Computed properties of Ta2W4Mo (Cm)

The starting structure is that of W (Im-3m), with 2/7 of the W replaced by Ta and 1/7 of the W replaced by Mo in one ordered arrangement.

r2SCAN: meta-GGA DFT (our DFT code), gave the structure
PBEsol: plane-wave DFT (our DFT code), relaxed for itself
PET-OMat-S: machine-learned potential, relaxed for itself

Computing times, on virtual CPUs of a shared AMD EPYC server
Method | k-points | One run
r2SCAN (our DFT code) | 14×8×8 | 2.4 min on 2 CPUs
r2SCAN (VASP) | 14×8×8 | not given
PBEsol (our DFT code) | 14×8×8 | 2.5 min on 1 CPU
MGGAC (VASP) | 14×8×8 | not given
r2SCAN+SOC (our DFT code) | 14×8×8 | 2.9 min on 4 CPUs
HSE06 (our DFT code) | 13×8×8 | 2.3 min on 12 CPUs
PET-OMat-S | n/a | under 1 s on 1 CPU
One run is the wall time to compute the 7-atom cell from scratch, at fixed geometry with those k-points, plus any analysis of its bands, orbitals and charges, which differs between methods.

The density of states is a broadened average over interpolated bands, and can be 20% or more from the value at the Fermi level itself.

data_Ta2W4Mo
_symmetry_space_group_name_H-M 'Cm'
_symmetry_Int_Tables_number 8
_cell_length_a 18.347
_cell_length_b 4.517
_cell_length_c 2.777
_cell_angle_alpha 90
_cell_angle_beta 95.88
_cell_angle_gamma 90
loop_
_atom_site_label
_atom_site_fract_x
_atom_site_fract_y
_atom_site_fract_z
Mo1 0.4285 0 0.294
Ta1 0.0005 0 0.0054
Ta2 0.2852 0 0.8586
W1 0.5721 0 0.709
W2 0.1428 0 0.429
W3 0.7138 0 0.1468
W4 0.8571 0 0.5571

Property | r2SCAN | PBEsol | PET-OMat-S
Formation energy (eV/atom) | −0.089 | −0.089 | −0.082
Volume per atom (Å³) | 16.35 | 16.09 | 16.60
Bulk modulus (GPa) | n/a | 284 | 258
Density of states at E_F (states/eV per atom) | 0.37 | 0.41 | n/a
Shear modulus (GPa) | n/a | 124 | 98
Debye temperature from elasticity (K) | n/a | 350 | 314
Highest phonon at Γ (cm⁻¹) | n/a | 232 | 219

It has no band gap in r2SCAN, and the states at the Fermi level are mainly W d and Ta d. It has none in HSE06 either.

At 0 K, PBEsol finds no imaginary vibration at the zone centre.